Relaxed structures: C

Biaxial strain was applied to pure C in the (111) plane. Positive strain is tensile. The atoms and the rest of the lattice relaxed, so that the only stress is the imposed one.

C (Fd-3m), -1% biaxial strain in the (111) plane, relaxed in PBEsol (VASP):
{"group": "R-3m", "cell": {"a": 2.49, "c": 6.168}, "sites": [["C", "6c", 0, 0, 0.1249]]}

C (Fd-3m), -0.5% biaxial strain in the (111) plane, relaxed in PBEsol (VASP):
{"group": "R-3m", "cell": {"a": 2.502, "c": 6.164}, "sites": [["C", "6c", 0, 0, 0.1249]]}

C (Fd-3m), +0.5% biaxial strain in the (111) plane, relaxed in PBEsol (VASP):
{"group": "R-3m", "cell": {"a": 2.528, "c": 6.157}, "sites": [["C", "6c", 0, 0, 0.3749]]}

C (Fd-3m), +1% biaxial strain in the (111) plane, relaxed in PBEsol (VASP):
{"group": "R-3m", "cell": {"a": 2.54, "c": 6.154}, "sites": [["C", "6c", 0, 0, 0.3749]]}

C (Fd-3m), +1% biaxial strain in the (111) plane, other dimensions held, relaxed in PBEsol (VASP):
{"group": "R-3m", "cell": {"a": 2.54, "c": 6.16}, "sites": [["C", "6c", 0, 0, 0.3749]]}
